Y2TiAlO6 (P4/mmm)

Y2TiAlO6 was modelled from La2FeAlO6 (P4/mmm; itself made from LaAlO3 by substitution) by replacing Fe by Ti, then replacing La by Y.

How was it computed?
PBE: plane-wave DFT, gave the structure
MACE-MPA-0: machine-learned potential, relaxed for itself

Computing times, on virtual CPUs of a shared Intel Xeon (Granite Rapids) server
Method | k-points | One run
PBE | 8×8×4 | 48 s on 1 CPU
r2SCAN | 8×8×4 | 28 s on 1 CPU
MACE-MPA-0 | n/a | under 1 s on 1 CPU
One run is the wall time to compute the 10-atom cell from scratch, at fixed geometry with those k-points, plus any analysis of its bands, orbitals and charges, which differs between methods.

A machine-learned potential finds that this structure, once disturbed, distorts and gains at least 207 meV per atom. The density of states is a broadened average over interpolated bands, and can be 20% or more from the value at the Fermi level itself.

Where are the atoms?
The crystal is tetragonal (P4/mmm). Its primitive cell in extended XYZ format, in Å:
10
Lattice="3.8054 0 0 0 3.8054 0 0 0 7.6143" pbc="T T T"
O 1.903 0 0
O 0 1.903 0
O 0 0 1.974
O 1.903 0 3.807
O 0 1.903 3.807
O 0 0 5.64
Al 0 0 3.807
Ti 0 0 0
Y 1.903 1.903 1.994
Y 1.903 1.903 5.62

What is known of its stability?
At 0 K, PBE finds it unstable, with imaginary vibration at the zone centre (down to 113i cm⁻¹).

What does the calculation predict?
Formation energy (eV/atom): PBE gives −3.033, MACE-MPA-0 gives −3.222
Volume per atom (Å³): PBE gives 11.03, MACE-MPA-0 gives 11.09
Density of states at E_F (states/eV per atom): PBE gives 0.33
Highest phonon at Γ (cm⁻¹): PBE gives 728, MACE-MPA-0 gives 711

It has no band gap in PBE, and the states at the Fermi level are mainly Ti d and Y d.